Computed properties of Pt6GeSi5 (Pm)

Pt6GeSi5 was derived from Ni6GeSi5 (Pm; itself made from NiSi by substitution) by replacing Ni by Pt.

The DFT code relaxed the cell in PBE, with the DFT code's soft PAW datasets, plane waves to 420 eV, Gaussian smearing of 0.1 eV.

Computing times, on virtual CPUs of a shared Intel Xeon (Granite Rapids) server
Method | k-points | One run
PBE | 6×10×4 | 3.5 min on 2 CPUs
r2SCAN | 6×10×4 | 4.4 min on 1 CPU
One run is the wall time to compute the 12-atom cell from scratch, at fixed geometry with those k-points, plus any analysis of its bands, orbitals and charges, which differs between methods.

The density of states is a broadened average over interpolated bands, and can be 20% or more from the value at the Fermi level itself.

The crystal is monoclinic (Pm). Its primitive cell in fractional coordinates:
a, b, c = 6.091, 3.483, 8.544 Å; α, β, γ = 90°, 91.25°, 90°
Si 0.6137 0.5 0.4437
Si 0.2229 0 0.3911
Si 0.9443 0.5 0.7761
Si 0.5539 0 0.7213
Si 0.2812 0.5 0.1107
Pt 0.5437 0 0.2289
Pt 0.9602 0.5 0.284
Pt 0.8806 0 0.5627
Pt 0.2875 0.5 0.6046
Pt 0.2165 0 0.8869
Pt 0.6083 0.5 0.9334
Ge 0.8872 0 0.0564

Property | PBE
Formation energy (eV/atom) | −0.566
Volume per atom (Å³) | 15.10
Density of states within 0.4 eV of E_F (states/eV per atom) | 0.19

It has no band gap in PBE. The machine-learned potential SevenNet-0 has no result, as it relaxes the crystal to another structure.